Relaxed structures: Ir2Si

In Ir2Si, one Si atom in 8 was replaced by Mn or Au. All runs used one cell of 24 atoms, in which the atoms and the lattice relaxed.

Ir2Si (Pnma), relaxed in r2SCAN+rVV10:
{"group": "Pnma", "cell": {"a": 5.268, "b": 3.977, "c": 7.646}, "sites": [["Ir", "4c", 0.0238, 0.25, 0.2006], ["Ir", "4c", 0.1606, 0.25, 0.5737], ["Si", "4c", 0.2058, 0.25, 0.8988]]}

Ir2Si (Pnma), relaxed in HISS:
{"group": "Pnma", "cell": {"a": 5.226, "b": 3.939, "c": 7.639}, "sites": [["Ir", "4c", 0.0232, 0.25, 0.2012], ["Ir", "4c", 0.1634, 0.25, 0.5728], ["Si", "4c", 0.2065, 0.25, 0.8992]]}

Mn substituting for Si in Ir2Si (Pnma), 1 in 8, spin-polarized, relaxed in r2SCAN:
24
Lattice="-5.2578 4.0025 -0.0056 5.2578 4.0025 0.0056 -0.0081 -4.0025 -7.6897" pbc="T T T"
Ir -1.791 1.001 -7.192
Ir 3.464 1.001 -7.136
Si -4.168 1.001 -6.89
Si 1.034 1.001 -6.888
Ir -0.165 -0.985 -6.127
Ir -0.165 2.986 -6.127
Ir 2.468 -0.927 -5.449
Ir 2.468 2.929 -5.449
Mn -1.655 1.001 -4.629
Si 3.69 1.001 -4.597
Ir 0.862 5.003 -4.422
Ir 0.865 1.001 -4.344
Ir -0.826 -1.021 -3.26
Ir -0.826 3.023 -3.26
Si -3.643 2.976 -3.11
Si 1.615 3.028 -3.105
Ir 2.742 1.001 -2.274
Ir -2.495 1.001 -2.229
Ir 0.138 5.003 -1.556
Ir 0.127 1.001 -1.539
Si -1.063 3.008 -0.781
Si 4.195 2.995 -0.775
Ir -3.485 3.001 -0.568
Ir 1.773 3.003 -0.562

Mn substituting for Si in Ir2Si (Pnma), 1 in 8, spin-polarized, relaxed in PBEsol:
24
Lattice="-5.2325 3.9927 -0.0106 5.2325 3.9927 0.0106 -0.0154 -3.9927 -7.661" pbc="T T T"
Ir -1.795 0.998 -7.147
Ir 3.449 0.998 -7.101
Si -4.182 0.998 -6.869
Si 1.016 0.998 -6.882
Ir -0.171 -0.972 -6.09
Ir -0.171 2.968 -6.09
Ir 2.454 -0.939 -5.42
Ir 2.454 2.935 -5.42
Mn -1.655 0.998 -4.614
Si 3.663 0.998 -4.58
Ir 0.866 4.991 -4.39
Ir 0.83 0.998 -4.333
Ir -0.835 -1.003 -3.273
Ir -0.835 3 -3.273
Si -3.627 2.969 -3.091
Si 1.606 3.02 -3.08
Ir 2.731 0.998 -2.266
Ir -2.468 0.998 -2.228
Ir 0.134 4.991 -1.566
Ir 0.131 0.998 -1.541
Si -1.044 3.005 -0.779
Si 4.189 2.984 -0.769
Ir -3.462 2.994 -0.565
Ir 1.77 2.995 -0.555

Mn substituting for Si in Ir2Si (Pnma), 1 in 8, spin-polarized, relaxed in r2SCAN+rVV10:
24
Lattice="-5.2431 3.9937 -0.0062 5.2431 3.9937 0.0062 -0.0089 -3.9937 -7.6676" pbc="T T T"
Ir -1.786 0.998 -7.17
Ir 3.457 0.998 -7.116
Si -4.162 0.998 -6.87
Si 1.028 0.998 -6.869
Ir -0.167 -0.983 -6.105
Ir -0.167 2.979 -6.105
Ir 2.458 -0.927 -5.435
Ir 2.458 2.924 -5.435
Mn -1.653 0.998 -4.616
Si 3.676 0.998 -4.585
Ir 0.862 4.992 -4.405
Ir 0.86 0.998 -4.332
Ir -0.826 -1.018 -3.255
Ir -0.826 3.014 -3.255
Si -3.631 2.969 -3.099
Si 1.612 3.021 -3.093
Ir 2.737 0.998 -2.265
Ir -2.484 0.998 -2.221
Ir 0.139 4.992 -1.556
Ir 0.13 0.998 -1.539
Si -1.056 3.002 -0.779
Si 4.187 2.989 -0.773
Ir -3.476 2.994 -0.565
Ir 1.767 2.996 -0.559

Au substituting for Si in Ir2Si (Pnma), 1 in 8, relaxed in r2SCAN:
24
Lattice="-5.2823 4.0098 -0.0251 5.2823 4.0098 0.0251 -0.0364 -4.0098 -7.7768" pbc="T T T"
Ir -1.825 1.002 -7.357
Ir 3.439 1.002 -7.241
Si -4.226 1.002 -7.009
Si 1.013 1.002 -6.93
Ir -0.206 -1.007 -6.232
Ir -0.206 3.012 -6.232
Ir 2.408 -0.858 -5.554
Ir 2.408 2.863 -5.554
Au -1.671 1.002 -4.733
Si 3.642 1.002 -4.596
Ir 0.769 5.012 -4.517
Ir 0.927 1.002 -4.268
Ir -0.787 -1.039 -3.223
Si -3.643 2.972 -3.159
Ir -0.787 3.044 -3.223
Si 1.639 3.043 -3.134
Ir -2.519 1.002 -2.243
Ir 2.769 1.002 -2.247
Ir 0.154 5.012 -1.575
Ir 0.126 1.002 -1.543
Si -1.066 3.015 -0.794
Si 4.216 3 -0.769
Ir -3.506 3.001 -0.593
Ir 1.777 3.014 -0.568

Au substituting for Si in Ir2Si (Pnma), 1 in 8, relaxed in PBEsol:
24
Lattice="-5.2611 4.0051 -0.0259 5.2611 4.0051 0.0259 -0.0377 -4.0051 -7.7434" pbc="T T T"
Ir -1.822 1.001 -7.32
Ir 3.433 1.001 -7.208
Si -4.229 1.001 -6.981
Si 0.994 1.001 -6.911
Ir -0.213 -1.003 -6.184
Ir -0.213 3.006 -6.184
Ir 2.395 -0.865 -5.539
Ir 2.395 2.867 -5.539
Au -1.679 1.001 -4.705
Si 3.616 1.001 -4.58
Ir 0.765 5.006 -4.491
Ir 0.916 1.001 -4.265
Ir -0.786 -1.033 -3.218
Ir -0.786 3.036 -3.218
Si -3.617 2.968 -3.146
Si 1.644 3.039 -3.12
Ir -2.498 1.001 -2.22
Ir 2.761 1.001 -2.233
Ir 0.133 1.001 -1.551
Ir 0.156 5.006 -1.584
Si -1.048 3.013 -0.787
Si 4.213 2.995 -0.761
Ir -3.492 2.997 -0.588
Ir 1.769 3.011 -0.562

Au substituting for Si in Ir2Si (Pnma), 1 in 8, relaxed in r2SCAN+rVV10:
24
Lattice="-5.2674 4.0021 -0.0236 5.2674 4.0021 0.0236 -0.0342 -4.0021 -7.7478" pbc="T T T"
Ir -1.815 1.001 -7.329
Ir 3.436 1.001 -7.214
Si -4.215 1.001 -6.981
Si 1.008 1.001 -6.906
Ir -0.207 -1.006 -6.201
Ir -0.207 3.007 -6.201
Ir 2.402 -0.859 -5.535
Ir 2.402 2.86 -5.535
Au -1.67 1.001 -4.713
Si 3.633 1.001 -4.584
Ir 0.773 5.003 -4.495
Ir 0.922 1.001 -4.26
Ir -0.788 -1.036 -3.216
Ir -0.788 3.037 -3.216
Si -3.63 2.967 -3.145
Si 1.637 3.036 -3.121
Ir -2.507 1.001 -2.229
Ir 2.763 1.001 -2.239
Ir 0.156 5.003 -1.576
Ir 0.129 1.001 -1.543
Si -1.059 3.009 -0.791
Si 4.208 2.994 -0.768
Ir -3.498 2.995 -0.587
Ir 1.77 3.008 -0.563

Au substituting for Si in Ir2Si (Pnma), 1 in 8, relaxed in HSE06:
24
Lattice="-5.249 3.9836 -0.0341 5.249 3.9836 0.0341 -0.0494 -3.9836 -7.7789" pbc="T T T"
Ir -1.818 0.996 -7.364
Ir 3.424 0.996 -7.234
Si -4.217 0.996 -7.018
Si 0.996 0.996 -6.928
Ir -0.229 -0.999 -6.218
Ir -0.229 2.991 -6.218
Ir 2.37 -0.852 -5.574
Ir 2.37 2.843 -5.574
Au -1.675 0.996 -4.741
Si 3.596 0.996 -4.59
Ir 0.752 4.98 -4.522
Ir 0.927 0.996 -4.259
Ir -0.788 -1.031 -3.218
Si -3.616 2.951 -3.165
Ir -0.788 3.023 -3.218
Si 1.633 3.025 -3.131
Ir -2.496 0.996 -2.246
Ir 2.755 0.996 -2.235
Ir 0.132 0.996 -1.552
Ir 0.155 4.98 -1.588
Si -1.056 2.997 -0.799
Si 4.193 2.979 -0.765
Ir -3.492 2.976 -0.594
Ir 1.757 2.999 -0.56

Au substituting for Si in Ir2Si (Pnma), 1 in 8, relaxed in HISS:
24
Lattice="-5.2246 3.96 -0.0367 5.2246 3.96 0.0367 -0.0532 -3.96 -7.76" pbc="T T T"
Ir -1.801 0.99 -7.35
Ir 3.411 0.99 -7.221
Si -4.195 0.99 -6.998
Si 0.991 0.99 -6.908
Ir -0.237 -0.996 -6.201
Ir -0.237 2.976 -6.201
Ir 2.35 -0.842 -5.567
Ir 2.35 2.822 -5.567
Au -1.672 0.99 -4.734
Si 3.579 0.99 -4.581
Ir 0.753 4.95 -4.505
Ir 0.927 0.99 -4.244
Ir -0.792 -1.029 -3.209
Si -3.601 2.933 -3.155
Ir -0.792 3.009 -3.209
Si 1.623 3.007 -3.118
Ir -2.481 0.99 -2.24
Ir 2.741 0.99 -2.226
Ir 0.135 0.99 -1.551
Ir 0.156 4.95 -1.588
Si -1.052 2.979 -0.801
Si 4.173 2.961 -0.765
Ir -3.484 2.959 -0.589
Ir 1.741 2.981 -0.552
